Relaxed structures: Bi3Se4

The amount of S in Bi3Se4 was varied, by putting it in place of one Se atom (6-fold site) in cells of 28 and 7 atoms. In each cell the atoms and the lattice relaxed.

S substituting for Se (6-fold site) in Bi3Se4 (R-3m), 6.25% S, relaxed in PBE+D3(BJ) (VASP):
{"group": "R3m", "cell": {"a": 8.632, "c": 36.675}, "sites": [["Bi", "3a", 0, 0, 0.4297], ["Bi", "3a", 0, 0, 0.57], ["Bi", "3a", 0, 0, 0.9996], ["Bi", "9b", 0.0034, 0.5017, 0.4284], ["Bi", "9b", 0.1674, 0.3348, 0.9043], ["Bi", "9b", 0.1694, 0.3388, 0.3345], ["S", "3a", 0, 0, 0.7096], ["Se", "3a", 0, 0, 0.1326], ["Se", "3a", 0, 0, 0.2909], ["Se", "3a", 0, 0, 0.8661], ["Se", "9b", 0.0002, 0.5001, 0.7107], ["Se", "9b", 0.0016, 0.5008, 0.8654], ["Se", "9b", 0.0019, 0.501, 0.2896], ["Se", "9b", 0.1675, 0.335, 0.4676]]}

S substituting for Se (6-fold site) in Bi3Se4 (R-3m), 6.25% S, relaxed in r2SCAN+D4 (VASP):
{"group": "R3m", "cell": {"a": 8.621, "c": 38.06}, "sites": [["Bi", "3a", 0, 0, 0.0003], ["Bi", "3a", 0, 0, 0.4278], ["Bi", "3a", 0, 0, 0.5724], ["Bi", "9b", 0.0013, 0.5006, 0.4269], ["Bi", "9b", 0.0054, 0.5027, 0.9989], ["Bi", "9b", 0.1681, 0.3361, 0.907], ["S", "3a", 0, 0, 0.2919], ["Se", "3a", 0, 0, 0.1298], ["Se", "3a", 0, 0, 0.7077], ["Se", "3a", 0, 0, 0.8715], ["Se", "9b", 0.002, 0.501, 0.87], ["Se", "9b", 0.1667, 0.3334, 0.6241], ["Se", "9b", 0.1674, 0.3348, 0.4637], ["Se", "9b", 0.1675, 0.335, 0.0423]]}

S substituting for Se (6-fold site) in Bi3Se4 (R-3m), 6.25% S, relaxed in LDA (CP2K):
{"group": "R3m", "cell": {"a": 8.551, "c": 36.214}, "sites": [["Bi", "3a", 0, 0, 0.4303], ["Bi", "3a", 0, 0, 0.5696], ["Bi", "3a", 0, 0, 0.9998], ["Bi", "9b", 0.0033, 0.5016, 0.429], ["Bi", "9b", 0.1673, 0.3346, 0.9036], ["Bi", "9b", 0.1691, 0.3382, 0.3344], ["S", "3a", 0, 0, 0.7103], ["Se", "3a", 0, 0, 0.1343], ["Se", "3a", 0, 0, 0.2903], ["Se", "3a", 0, 0, 0.8645], ["Se", "9b", 0, 0.5, 0.7112], ["Se", "9b", 0.0012, 0.5006, 0.864], ["Se", "9b", 0.0015, 0.5007, 0.2891], ["Se", "9b", 0.1675, 0.335, 0.4691]]}

S substituting for Se (6-fold site) in Bi3Se4 (R-3m), 25% S, relaxed in PBE+D3(BJ) (VASP):
7
Lattice="0 0 -4.2894 -3.7147 0 -2.1447 1.2382 12.0795 2.1447" pbc="T T T"
S -2.476 1.579 -4.289
Se -2.476 7.192 -4.289
Bi -1.238 3.367 -2.145
Bi -1.238 8.623 -2.145
Bi 0 0.118 0
Se 0 4.8 0
Se 0 10.558 0

S substituting for Se (6-fold site) in Bi3Se4 (R-3m), 25% S, relaxed in r2SCAN+D4 (VASP):
7
Lattice="0 0 -4.2903 -3.7155 0 -2.1451 1.2385 12.4974 2.1451" pbc="T T T"
S -2.477 1.579 -4.29
Se -2.477 7.602 -4.29
Bi -1.238 3.408 -2.145
Bi -1.238 9.002 -2.145
Bi 0 0.115 0
Se 0 4.812 0
Se 0 10.973 0

S substituting for Se (6-fold site) in Bi3Se4 (R-3m), 25% S, relaxed in LDA (CP2K):
7
Lattice="0 0 -4.2478 -3.6787 0 -2.1239 1.2262 11.941 2.1239" pbc="T T T"
S -2.452 1.585 -4.248
Se -2.452 7.056 -4.248
Bi -1.226 3.355 -2.124
Bi -1.226 8.5 -2.124
Bi 0 0.108 0
Se 0 4.803 0
Se 0 10.416 0
